Magnetic moments of HoGd2Cu4Ga4 (C2/m)

The starting structure is that of Ho3Cu4Sn4 (C2/m), with the Ho on one of its sites replaced by Gd, and Sn replaced by Ga.

VASP relaxed the atoms and the lattice in PBE+U, with PBE PAW potentials (Cu, Ga_d, Gd, Ho_3), a 520 eV cutoff, Gaussian smearing of 0.1 eV, U = 6 eV on Gd f and 6×5×6 k-points along the computed cell's own vectors. The spins are collinear and spin–orbit coupling is left out, so no moment has an orbital part. An atom's moment is the part within a sphere round it, so the atoms' moments needn't add up to the cell's. In a test, a search of spin orders like the one below ended with antiparallel spins for three in four known antiferromagnets, and with parallel ones for seven in eight ferromagnets.

Computing times, on virtual CPUs of a shared server
Method | k-points | Work | Runs | Total CPU time
PBE+U (VASP) | 6×5×6 | 1 cell of 11 atoms, relaxed | 11 | 140 h
A total includes any relaxation, mostly from another method's geometry, and further runs for band edges, spin states, other properties or references, whose cells and meshes can differ.

The 4f electrons of Ho are frozen in the core, as in Ho³⁺, so no computed moment includes theirs. By Hund's rules the free ion has 10 μB, from spin and orbit together, and a crystal's field can lower that. The PBE+U formation energy is against the pure elements, each relaxed by the same method, and has no fitted corrections. In a test on known compounds, such values lay typically 0.05 eV per atom from measured enthalpies, and over 0.18 in one case of ten. It doesn't show whether the crystal is stable against other compounds.

The crystal is monoclinic (C2/m). Its 11-atom cell in JSON:
{"lattice_angstrom": [[0.0, 4.3199, 0.0], [-2.714, 0.0, 6.0535], [7.7632, -2.16, 0.1393]], "species": ["Cu", "Cu", "Cu", "Cu", "Ga", "Ga", "Ga", "Ga", "Gd", "Gd", "Ho"], "fractional": [[0.6428, 0.9999, 0.2856], [0.3572, 0.0001, 0.7144], [0.6869, 0.4059, 0.3738], [0.3131, 0.5941, 0.6262], [0.7862, 0.8105, 0.5723], [0.2138, 0.1895, 0.4277], [0.4878, 0.6798, 0.9756], [0.5122, 0.3202, 0.0244], [0.868, 0.3415, 0.7361], [0.132, 0.6585, 0.2639], [0.0, 0.0, 0.0]]}

Spin moments in μB, without the 4f electrons of Ho, in the same order of atoms:
PBE+U: 0.01 0.01 0.01 0.01 0.01 0.01 0.00 0.00 6.95 6.95 0.02

Net spin moment of the 11-atom cell, without the 4f electrons of Ho: PBE+U gives 14.82 μB
Formation energy: PBE+U gives −0.430 eV/atom
Volume: PBE+U gives 18.60 Å³ per atom

In PBE+U the state given has parallel spins, and no gap or one of under 0.1 eV. Its spins started with sizes of 7 μB on Gd. The crystal was first relaxed from a start with parallel spins, and two other patterns of signs were then tried at that geometry. The first state is the one given. The nearest other had antiparallel spins that cancel, and lay 1 meV per atom of Gd above it. So small a difference leaves the true order open. The relaxation kept the symmetry of the atoms and their starting spins. Any distortions of under 0.02 Å were then averaged out.